Relaxed structures: Mn2CoNiP2

Films of Mn2CoNiP2 with (100) faces were cut to different thicknesses. Each has the bulk's composition, and bare surfaces. Indices refer to the conventional cell of the ordered crystal (Pmn21). The in-plane lattice was held at the bulk's, and all atoms relaxed.

The (100) surface of Mn2CoNiP2 (Pmn21), 3.4 Å film, spin-polarized, relaxed in PBEsol (VASP):
12
Lattice="5.7744 0 0 0 6.6223 0 0 0 14.7066" pbc="T T F"
P 5.731 0.748 6.31
P 2.808 2.581 6.386
Ni 3.513 0.434 6.498
Co 0.618 2.885 6.614
Mn 4.147 4.454 6.752
Mn 1.225 5.454 6.769
Mn 4.549 2.143 7.938
Mn 1.627 1.143 7.955
Co 5.157 6.196 8.093
Ni 2.261 3.745 8.208
P 2.966 5.892 8.321
P 0.044 4.059 8.397

The (100) surface of Mn2CoNiP2 (Pmn21), 5.1 Å film, spin-polarized, relaxed in PBEsol (VASP):
18
Lattice="5.7744 0 0 0 6.6223 0 0 0 16.4132" pbc="T T F"
P 5.736 0.845 6.441
P 2.804 2.484 6.39
Ni 3.56 0.443 6.537
Co 0.662 2.89 6.553
Mn 4.119 4.392 6.609
Mn 1.231 5.529 6.652
Mn 1.582 1.158 8.207
Mn 4.454 2.155 8.207
Ni 2.288 3.732 8.207
P 0.051 4.068 8.207
P 2.971 5.846 8.207
Co 5.17 6.166 8.207
Mn 4.119 4.392 9.804
Mn 1.231 5.529 9.761
Ni 3.56 0.443 9.876
Co 0.662 2.89 9.86
P 5.736 0.845 9.973
P 2.804 2.484 10.024

The (100) surface of Mn2CoNiP2 (Pmn21), 6.8 Å film, spin-polarized, relaxed in PBEsol (VASP):
24
Lattice="5.7744 0 0 0 6.6223 0 0 0 18.1198" pbc="T T F"
P 5.73 0.875 6.44
P 2.788 2.467 6.406
Ni 3.562 0.43 6.512
Co 0.652 2.919 6.572
Mn 4.127 4.362 6.607
Mn 1.216 5.53 6.636
Mn 1.619 1.13 8.184
Mn 4.483 2.185 8.193
Ni 2.274 3.734 8.233
P 0.046 4.114 8.241
P 2.964 5.807 8.178
Co 5.154 6.181 8.198
Ni 3.5 0.423 9.886
P 5.729 0.803 9.879
P 2.811 2.495 9.941
Co 0.62 2.87 9.922
Mn 4.155 4.441 9.936
Mn 1.292 5.496 9.927
Mn 1.648 1.051 11.512
Mn 4.559 2.219 11.484
Co 5.122 6.23 11.548
Ni 2.212 3.741 11.608
P 0.045 4.186 11.68
P 2.986 5.778 11.713
